Hexagonal CaAuSb from first principles

The starting structure is a calculated one from the Materials Cloud three-dimensional crystals database, as copied in the data set Massive Atomic Diversity.

We optimised the atoms and lattice with plane-wave r2SCAN in VASP, keeping the symmetry. For comparison we relaxed it with PBEsol (Quantum ESPRESSO), the machine-learned potential PET-OMat-S and r2SCAN-L (VASP).

Computing times, on virtual CPUs of a shared Intel Xeon server
Method | k-points | One run
r2SCAN (VASP) | 9×9×5 | not given
r2SCAN (GPAW) | 9×9×5 | 7.7 min on 8 CPUs
PBEsol (Quantum ESPRESSO) | 9×9×5 | not given
LAK (VASP) | 9×9×5 | not given
r2SCAN-L (VASP) | 9×9×5 | not given
HSE06 (VASP) | 8×8×4 | not given
PET-OMat-S | n/a | under 1 s on 1 CPU
One run is the wall time to compute the 6-atom cell from scratch, at fixed geometry with those k-points, plus any analysis of its bands, orbitals and charges, which differs between methods. HSE06 (VASP) takes its exact exchange from every second k-point along each axis.

r2SCAN-L is an orbital-free form of r2SCAN, which takes the density's Laplacian in place of the kinetic energy density. The density of states is a broadened average over interpolated bands, and can be 20% or more from the value at the Fermi level itself. A review of the runs doubts the density of states from r2SCAN (VASP), r2SCAN-L (VASP) and PBEsol (Quantum ESPRESSO), as the average over energy may be far from the value at the Fermi level itself, and can even change the other way.

The crystal is hexagonal (P63mc). Its primitive cell in JSON:
{"lattice_angstrom": [[2.3246, 0.0, 4.0264], [-4.6492, 0.0, 0.0], [0.0, -8.0971, 0.0]], "species": ["Ca", "Ca", "Sb", "Sb", "Au", "Au"], "fractional": [[0.0, 0.0, 0.9967], [0.0, 0.0, 0.4967], [0.3333, 0.6667, 0.7639], [0.6667, 0.3333, 0.2639], [0.3333, 0.6667, 0.2126], [0.6667, 0.3333, 0.7126]]}

Method | Formation energy (eV/atom) | Volume per atom (Å³) | Bulk modulus (GPa) | Density of states at E_F (states/eV per atom)
r2SCAN | −0.929 | 25.26 | n/a | 0.05
PBEsol | −0.836 | 23.69 | n/a | 0.06
PET-OMat-S | −0.816 | 25.45 | 46 | n/a
r2SCAN-L | −0.843 | 25.15 | n/a | 0.03

It has no band gap in r2SCAN. It has none in HSE06 either.

At 0 K, PET-OMat-S finds no imaginary vibration in a supercell of 48 atoms.